Relaxed structures: PbSn2Te3

Films of PbSn2Te3 with (100) faces were cut to different thicknesses. Each has the bulk's composition, and bare surfaces. Indices refer to the conventional cell of the ordered crystal (Immm). On the cubic axes of the simpler crystal in which Sn and Pb aren't told apart, (100) is of the type {110}. The in-plane lattice was held at the bulk's, and all atoms relaxed.

The (100) surface of PbSn2Te3 (Immm), 4.5 Å film, relaxed in r2SCAN:
12
Lattice="13.6453 0 0 0 6.4256 0 0 0 15.2402" pbc="T T F"
Te 2.338 0 6.518
Te 6.823 0 6.537
Te 11.307 0 6.518
Pb 6.823 3.213 6.749
Sn 2.268 3.213 6.762
Sn 11.377 3.213 6.762
Pb 0 0 8.492
Sn 4.555 0 8.478
Sn 9.091 0 8.478
Te 0 3.213 8.703
Te 4.485 3.213 8.723
Te 9.161 3.213 8.723

The (100) surface of PbSn2Te3 (Immm), 4.5 Å film, relaxed in PBEsol:
12
Lattice="13.4664 0 0 0 6.341 0 0 0 15.2402" pbc="T T F"
Te 2.306 0 6.475
Te 6.733 0 6.5
Te 11.16 0 6.475
Sn 2.24 3.171 6.791
Pb 6.733 3.171 6.791
Sn 11.226 3.171 6.791
Pb 0 0 8.45
Sn 4.493 0 8.45
Sn 8.973 0 8.45
Te 0 3.171 8.74
Te 4.427 3.171 8.765
Te 9.04 3.171 8.765

The (100) surface of PbSn2Te3 (Immm), 6.7 Å film, relaxed in r2SCAN:
18
Lattice="13.6453 0 0 0 6.4256 0 0 0 17.4805" pbc="T T F"
Te 2.344 0 6.526
Te 11.301 0 6.526
Te 6.823 0 6.59
Sn 2.241 3.213 6.616
Pb 6.823 3.213 6.579
Sn 11.404 3.213 6.616
Pb 0 0 8.74
Sn 4.529 0 8.74
Sn 9.116 0 8.74
Te 0 3.213 8.74
Te 4.481 3.213 8.74
Te 9.165 3.213 8.74
Te 6.823 0 10.89
Sn 2.241 3.213 10.865
Pb 6.823 3.213 10.901
Sn 11.404 3.213 10.865
Te 2.344 0 10.954
Te 11.301 0 10.954

The (100) surface of PbSn2Te3 (Immm), 6.7 Å film, relaxed in PBEsol:
18
Lattice="13.4664 0 0 0 6.341 0 0 0 17.4805" pbc="T T F"
Te 2.317 0 6.546
Te 11.149 0 6.546
Te 6.733 0 6.62
Sn 2.206 3.171 6.627
Pb 6.733 3.171 6.599
Sn 11.261 3.171 6.627
Pb 0 0 8.74
Sn 4.471 0 8.74
Sn 8.996 0 8.74
Te 0 3.171 8.74
Te 4.427 3.171 8.74
Te 9.04 3.171 8.74
Te 2.317 0 10.934
Te 6.733 0 10.86
Te 11.149 0 10.934
Sn 2.206 3.171 10.853
Pb 6.733 3.171 10.881
Sn 11.261 3.171 10.853

The (100) surface of PbSn2Te3 (Immm), 9.0 Å film, relaxed in r2SCAN:
24
Lattice="13.6453 0 0 0 6.4256 0 0 0 19.7207" pbc="T T F"
Te 2.333 0 6.357
Te 6.823 0 6.364
Te 11.313 0 6.357
Sn 2.253 3.213 6.648
Pb 6.823 3.213 6.584
Sn 11.392 3.213 6.648
Sn 4.55 0 8.329
Sn 9.095 0 8.329
Pb 0 0 8.387
Te 0 3.213 8.621
Te 4.506 3.213 8.608
Te 9.139 3.213 8.608
Te 2.317 0 11.113
Te 6.823 0 11.099
Te 11.329 0 11.113
Pb 6.823 3.213 11.334
Sn 2.273 3.213 11.392
Sn 11.372 3.213 11.392
Pb 0 0 13.137
Sn 4.57 0 13.072
Sn 9.076 0 13.072
Te 0 3.213 13.357
Te 4.49 3.213 13.364
Te 9.155 3.213 13.364

The (100) surface of PbSn2Te3 (Immm), 9.0 Å film, relaxed in PBEsol:
24
Lattice="13.4664 0 0 0 6.341 0 0 0 19.7207" pbc="T T F"
Te 2.305 0 6.399
Te 6.733 0 6.426
Te 11.162 0 6.399
Pb 6.733 3.171 6.701
Sn 2.217 3.171 6.751
Sn 11.25 3.171 6.751
Pb 0 0 8.422
Sn 4.488 0 8.404
Sn 8.979 0 8.404
Te 4.438 3.171 8.724
Te 9.028 3.171 8.724
Te 0 3.171 8.755
Te 2.295 0 10.997
Te 6.733 0 10.966
Te 11.172 0 10.997
Sn 2.245 3.171 11.317
Pb 6.733 3.171 11.299
Sn 11.221 3.171 11.317
Pb 0 0 13.019
Sn 4.517 0 12.97
Sn 8.95 0 12.97
Te 0 3.171 13.295
Te 4.428 3.171 13.322
Te 9.038 3.171 13.322

The (100) surface of PbSn2Te3 (Immm), 11.2 Å film, relaxed in r2SCAN:
30
Lattice="13.6453 0 0 0 6.4256 0 0 0 21.9609" pbc="T T F"
Te 2.335 0 6.456
Te 6.823 0 6.493
Te 11.31 0 6.456
Sn 2.238 3.213 6.596
Pb 6.823 3.213 6.559
Sn 11.407 3.213 6.596
Pb 0 0 8.587
Sn 4.545 0 8.559
Sn 9.101 0 8.559
Te 4.481 3.213 8.64
Te 9.164 3.213 8.64
Te 0 3.213 8.653
Te 2.333 0 10.98
Te 6.823 0 10.98
Te 11.312 0 10.98
Sn 2.288 3.213 10.98
Pb 6.823 3.213 10.98
Sn 11.357 3.213 10.98
Te 0 3.213 13.308
Te 4.481 3.213 13.321
Te 9.164 3.213 13.321
Pb 0 0 13.374
Sn 4.545 0 13.402
Sn 9.101 0 13.402
Sn 2.238 3.213 15.365
Pb 6.823 3.213 15.402
Sn 11.407 3.213 15.365
Te 2.335 0 15.505
Te 6.823 0 15.468
Te 11.31 0 15.505

The (100) surface of PbSn2Te3 (Immm), 11.2 Å film, relaxed in PBEsol:
30
Lattice="13.4664 0 0 0 6.341 0 0 0 21.9609" pbc="T T F"
Te 2.306 0 6.514
Te 11.16 0 6.514
Te 6.733 0 6.553
Sn 2.206 3.171 6.647
Pb 6.733 3.171 6.605
Sn 11.26 3.171 6.647
Pb 0 0 8.63
Sn 4.49 0 8.62
Sn 8.976 0 8.62
Te 0 3.171 8.715
Te 4.429 3.171 8.687
Te 9.037 3.171 8.687
Te 2.31 0 10.98
Te 6.733 0 10.98
Te 11.156 0 10.98
Sn 2.254 3.171 10.98
Pb 6.733 3.171 10.98
Sn 11.213 3.171 10.98
Te 0 3.171 13.246
Pb 0 0 13.331
Sn 4.49 0 13.341
Sn 8.976 0 13.341
Te 4.429 3.171 13.274
Te 9.037 3.171 13.274
Sn 2.206 3.171 15.314
Sn 11.26 3.171 15.314
Te 2.306 0 15.447
Te 6.733 0 15.408
Te 11.16 0 15.447
Pb 6.733 3.171 15.356
